Relaxed structures: Cu6SnGa

In Cu6SnGa, every Sn atom was replaced by Al, Ge or Pb. Each began in the structure of Cu6SnGa, and the atoms and the lattice relaxed within its symmetry.

Cu6GeGa (Pmm2), held on the lattice of Cu6SnGa, relaxed in PBEsol (VASP):
{"group": "Pmm2", "cell": {"a": 4.24, "b": 5.339, "c": 4.577}, "sites": [["Cu", "1b", 0, 0.5, 0.3314], ["Cu", "1c", 0.5, 0, 0.6671], ["Cu", "2g", 0, 0.2521, 0.8344], ["Cu", "2h", 0.5, 0.2491, 0.1648], ["Ga", "1d", 0.5, 0.5, 0.6739], ["Ge", "1a", 0, 0, 0.329]]}
